Relaxed structures: Pd4Ag5Sn3

In Pd4Ag5Sn3, one Ag atom in 20 (site 2 of 5) was replaced by Li or Cd. All runs used one cell of 48 atoms, in which the atoms and the lattice relaxed.

Pd4Ag5Sn3 (P3m1), relaxed in HSE06:
{"group": "P3m1", "cell": {"a": 3.134, "c": 26.35}, "sites": [["Ag", "1a", 0, 0, 0.1538], ["Ag", "1a", 0, 0, 0.8369], ["Ag", "1c", "2/3", "1/3", 0.2398], ["Ag", "1c", "2/3", "1/3", 0.4252], ["Ag", "1c", "2/3", "1/3", 0.5879], ["Pd", "1a", 0, 0, 0.5066], ["Pd", "1c", "2/3", "1/3", 0.0701], ["Pd", "1c", "2/3", "1/3", 0.7534], ["Pd", "1c", "2/3", "1/3", 0.92], ["Sn", "1a", 0, 0, 0.3329], ["Sn", "1a", 0, 0, 0.6785], ["Sn", "1a", 0, 0, 0.9949]]}

Li substituting for Ag (site 2 of 5) in Pd4Ag5Sn3 (P3m1), 1 in 20, relaxed in r2SCAN:
{"group": "P3m1", "cell": {"a": 6.239, "c": 26.23}, "sites": [["Ag", "1a", 0, 0, 0.4143], ["Ag", "1a", 0, 0, 0.575], ["Ag", "1c", "2/3", "1/3", 0.1627], ["Ag", "1c", "2/3", "1/3", 0.8433], ["Ag", "3d", 0.0059, 0.5029, 0.7602], ["Ag", "3d", 0.1659, 0.3318, 0.8444], ["Ag", "3d", 0.1664, 0.3327, 0.163], ["Ag", "3d", 0.5004, 0.0008, 0.4137], ["Ag", "3d", 0.5005, 0.001, 0.5764], ["Li", "1a", 0, 0, 0.7612], ["Pd", "1a", 0, 0, 0.0801], ["Pd", "1a", 0, 0, 0.2459], ["Pd", "1a", 0, 0, 0.9269], ["Pd", "1c", "2/3", "1/3", 0.4949], ["Pd", "3d", 0.002, 0.501, 0.0803], ["Pd", "3d", 0.1686, 0.3372, 0.4948], ["Pd", "3d", 0.5001, 0.0001, 0.2459], ["Pd", "3d", 0.5017, 0.0034, 0.9273], ["Sn", "1c", "2/3", "1/3", 0.0048], ["Sn", "1c", "2/3", "1/3", 0.3224], ["Sn", "1c", "2/3", "1/3", 0.6696], ["Sn", "3d", 0.1662, 0.3324, 0.6674], ["Sn", "3d", 0.1666, 0.3332, 0.3225], ["Sn", "3d", 0.1667, 0.3335, 0.0036]]}

Li substituting for Ag (site 2 of 5) in Pd4Ag5Sn3 (P3m1), 1 in 20, relaxed in PBEsol:
{"group": "P3m1", "cell": {"a": 6.123, "c": 26.251}, "sites": [["Ag", "1a", 0, 0, 0.4142], ["Ag", "1a", 0, 0, 0.5762], ["Ag", "1c", "2/3", "1/3", 0.1632], ["Ag", "1c", "2/3", "1/3", 0.8423], ["Ag", "3d", 0.0037, 0.5018, 0.759], ["Ag", "3d", 0.1666, 0.3332, 0.1634], ["Ag", "3d", 0.1666, 0.3332, 0.8431], ["Ag", "3d", 0.5, 0, 0.577], ["Ag", "3d", 0.5001, 0.0002, 0.4141], ["Li", "1a", 0, 0, 0.7619], ["Pd", "1a", 0, 0, 0.0807], ["Pd", "1a", 0, 0, 0.2462], ["Pd", "1a", 0, 0, 0.9255], ["Pd", "1c", "2/3", "1/3", 0.4954], ["Pd", "3d", 0.0013, 0.5006, 0.0807], ["Pd", "3d", 0.1674, 0.3347, 0.4953], ["Pd", "3d", 0.5002, 0.0004, 0.2463], ["Pd", "3d", 0.5013, 0.0025, 0.9259], ["Sn", "1c", "2/3", "1/3", 0.004], ["Sn", "1c", "2/3", "1/3", 0.3239], ["Sn", "1c", "2/3", "1/3", 0.6687], ["Sn", "3d", 0.1663, 0.3326, 0.6674], ["Sn", "3d", 0.1667, 0.3333, 0.3238], ["Sn", "3d", 0.1667, 0.3333, 0.0032]]}

Li substituting for Ag (site 2 of 5) in Pd4Ag5Sn3 (P3m1), 1 in 20, relaxed in HSE06:
{"group": "P3m1", "cell": {"a": 6.3, "c": 26.095}, "sites": [["Ag", "1a", 0, 0, 0.4129], ["Ag", "1a", 0, 0, 0.575], ["Ag", "1c", "2/3", "1/3", 0.1628], ["Ag", "1c", "2/3", "1/3", 0.8442], ["Ag", "3d", 0.0007, 0.5004, 0.5762], ["Ag", "3d", 0.0045, 0.5023, 0.7592], ["Ag", "3d", 0.1663, 0.3326, 0.1631], ["Ag", "3d", 0.1672, 0.3345, 0.8455], ["Ag", "3d", 0.5002, 0.0005, 0.4126], ["Li", "1a", 0, 0, 0.7615], ["Pd", "1a", 0, 0, 0.0794], ["Pd", "1a", 0, 0, 0.2468], ["Pd", "1a", 0, 0, 0.9284], ["Pd", "1c", "2/3", "1/3", 0.4944], ["Pd", "3d", 0.0026, 0.5013, 0.0796], ["Pd", "3d", 0.1678, 0.3355, 0.4941], ["Pd", "3d", 0.5002, 0.0004, 0.2469], ["Pd", "3d", 0.5021, 0.0042, 0.9292], ["Sn", "1c", "2/3", "1/3", 0.0056], ["Sn", "1c", "2/3", "1/3", 0.3221], ["Sn", "1c", "2/3", "1/3", 0.6683], ["Sn", "3d", 0.1656, 0.3313, 0.667], ["Sn", "3d", 0.1666, 0.3332, 0.0041], ["Sn", "3d", 0.1666, 0.3332, 0.322]]}

Cd substituting for Ag (site 2 of 5) in Pd4Ag5Sn3 (P3m1), 1 in 20, relaxed in r2SCAN:
{"group": "P3m1", "cell": {"a": 6.239, "c": 26.415}, "sites": [["Ag", "1a", 0, 0, 0.4128], ["Ag", "1a", 0, 0, 0.5727], ["Ag", "1c", "2/3", "1/3", 0.163], ["Ag", "1c", "2/3", "1/3", 0.8458], ["Ag", "3d", 0.001, 0.5005, 0.4122], ["Ag", "3d", 0.0037, 0.5018, 0.7612], ["Ag", "3d", 0.1663, 0.3326, 0.1634], ["Ag", "3d", 0.1704, 0.3408, 0.8472], ["Ag", "3d", 0.502, 0.004, 0.5734], ["Cd", "1a", 0, 0, 0.7649], ["Pd", "1a", 0, 0, 0.081], ["Pd", "1a", 0, 0, 0.2457], ["Pd", "1a", 0, 0, 0.9288], ["Pd", "1c", "2/3", "1/3", 0.4923], ["Pd", "3d", 0.0029, 0.5014, 0.0814], ["Pd", "3d", 0.168, 0.336, 0.4929], ["Pd", "3d", 0.5005, 0.001, 0.2456], ["Pd", "3d", 0.502, 0.0041, 0.9295], ["Sn", "1c", "2/3", "1/3", 0.0066], ["Sn", "1c", "2/3", "1/3", 0.3219], ["Sn", "1c", "2/3", "1/3", 0.6695], ["Sn", "3d", 0.1666, 0.3332, 0.0051], ["Sn", "3d", 0.1667, 0.3334, 0.3216], ["Sn", "3d", 0.1673, 0.3346, 0.6647]]}

Cd substituting for Ag (site 2 of 5) in Pd4Ag5Sn3 (P3m1), 1 in 20, relaxed in PBEsol:
{"group": "P3m1", "cell": {"a": 6.116, "c": 26.484}, "sites": [["Ag", "1a", 0, 0, 0.4129], ["Ag", "1a", 0, 0, 0.5734], ["Ag", "1c", "2/3", "1/3", 0.1635], ["Ag", "1c", "2/3", "1/3", 0.8447], ["Ag", "3d", 0.0004, 0.5002, 0.4125], ["Ag", "3d", 0.0038, 0.5019, 0.7605], ["Ag", "3d", 0.1666, 0.3331, 0.1638], ["Ag", "3d", 0.17, 0.34, 0.8461], ["Ag", "3d", 0.5016, 0.0033, 0.574], ["Cd", "1a", 0, 0, 0.7644], ["Pd", "1a", 0, 0, 0.0816], ["Pd", "1a", 0, 0, 0.246], ["Pd", "1a", 0, 0, 0.9276], ["Pd", "1c", "2/3", "1/3", 0.4929], ["Pd", "3d", 0.0016, 0.5008, 0.0819], ["Pd", "3d", 0.1676, 0.3352, 0.4933], ["Pd", "3d", 0.5003, 0.0006, 0.2459], ["Pd", "3d", 0.5016, 0.0031, 0.9281], ["Sn", "1c", "2/3", "1/3", 0.0058], ["Sn", "1c", "2/3", "1/3", 0.3231], ["Sn", "1c", "2/3", "1/3", 0.6696], ["Sn", "3d", 0.1666, 0.3333, 0.0048], ["Sn", "3d", 0.1667, 0.3333, 0.323], ["Sn", "3d", 0.1672, 0.3343, 0.6643]]}

Cd substituting for Ag (site 2 of 5) in Pd4Ag5Sn3 (P3m1), 1 in 20, relaxed in HSE06:
{"group": "P3m1", "cell": {"a": 6.295, "c": 26.308}, "sites": [["Ag", "1a", 0, 0, 0.4118], ["Ag", "1a", 0, 0, 0.5729], ["Ag", "1c", "2/3", "1/3", 0.1631], ["Ag", "1c", "2/3", "1/3", 0.8468], ["Ag", "3d", 0.0001, 0.5001, 0.4111], ["Ag", "3d", 0.0026, 0.5013, 0.7602], ["Ag", "3d", 0.1663, 0.3325, 0.1634], ["Ag", "3d", 0.1701, 0.3403, 0.848], ["Ag", "3d", 0.5015, 0.003, 0.5736], ["Cd", "1a", 0, 0, 0.7643], ["Pd", "1a", 0, 0, 0.0803], ["Pd", "1a", 0, 0, 0.2466], ["Pd", "1a", 0, 0, 0.9307], ["Pd", "1c", "2/3", "1/3", 0.492], ["Pd", "3d", 0.002, 0.501, 0.0806], ["Pd", "3d", 0.168, 0.3361, 0.4924], ["Pd", "3d", 0.5001, 0.0002, 0.2465], ["Pd", "3d", 0.5014, 0.0028, 0.9312], ["Sn", "1c", "2/3", "1/3", 0.0067], ["Sn", "1c", "2/3", "1/3", 0.3211], ["Sn", "1c", "2/3", "1/3", 0.6676], ["Sn", "3d", 0.1666, 0.3332, 0.0057], ["Sn", "3d", 0.1667, 0.3334, 0.3211], ["Sn", "3d", 0.1672, 0.3344, 0.6649]]}
